Crystal record: Nb2Ru2CN (Imm2)

This crystal was built from Ti2Ru2CN (Imm2; itself made from Ti2N by substitution) by replacing Ti by Nb.

Method
r2SCAN: meta-GGA DFT (our DFT code), gave the structure
PBEsol: plane-wave DFT (our DFT code), relaxed for itself

Computing times, on virtual CPUs of a shared AMD EPYC server
Method | k-points | One run
r2SCAN (our DFT code) | 13×13×13 | 3.2 min on 1 CPU
PBEsol (our DFT code) | 13×13×13 | 2.5 min on 1 CPU
mBEEF (VASP) | 13×13×13 | not given
r2SCAN+SOC (our DFT code) | 13×13×13 | 3.5 min on 2 CPUs
HSE06 (our DFT code) | 11×11×11 | 45 s on 12 CPUs
HSE12s+SOC (our DFT code) | 11×11×11 | 8.3 min on 16 CPUs
One run is the wall time to compute the 6-atom cell from scratch, at fixed geometry with those k-points, plus any analysis of its bands, orbitals and charges, which differs between methods.

The formation energy's elemental references include diamond-cubic C. The plasma energy is the unscreened one, from the bands' slopes on the Fermi surface, which was sampled on a fine grid of its own, and not on the k-mesh. It is not the plasmon's energy, which is shifted by transitions between bands. Among metals that have been measured, Drude fits to optical data mostly come within 10% of such values for simple and noble metals. They are up to about 40% lower for transition metals and their compounds, and lower still for strongly correlated ones. The mean over directions is a root mean square. The product ρλ of resistivity and mean free path follows from the Fermi surface alone, which was sampled on a fine grid of its own, and not on the k-mesh. It assumes one mean free path λ for all electrons, and gives neither ρ nor λ by itself. The smaller it is, the less resistivity a thin film's or wire's surfaces add. As a guide to real films it is rough: among metals that have been measured, fits to resistivity against thickness match it for some, and are larger for most, at times tenfold. The mean over directions is a harmonic one.

Properties
Formation energy (eV/atom): r2SCAN gives −0.235, PBEsol gives −0.240
Volume per atom (Å³): r2SCAN gives 12.48, PBEsol gives 12.27
Drude plasma energy (mean over directions), in eV: r2SCAN gives 3.08, PBEsol gives 3.21
Resistivity times mean free path, ρλ (mean over directions), in 10⁻¹⁶ Ω m²: r2SCAN gives 13.0, PBEsol gives 11.7

It has no band gap in r2SCAN, and the states at the Fermi level are mainly Ru d and Nb d. It has none in HSE06 or HSE12s+SOC either.

Stability
At 0 K, PBEsol finds it unstable, with imaginary vibration at the zone centre (down to 117i cm⁻¹).

Structure
The crystal is orthorhombic (Imm2). Its primitive cell in extended XYZ format, in Å:
6
Lattice="-2.1342 2.1803 4.0221 2.1342 -2.1803 4.0221 2.1342 2.1803 -4.0221" pbc="T T T"
C 2.134 0 2.04
N 0 0 8.024
Nb 0 2.18 3.997
Nb 0 0 5.979
Ru 0 2.18 0.04
Ru 0 0 2.041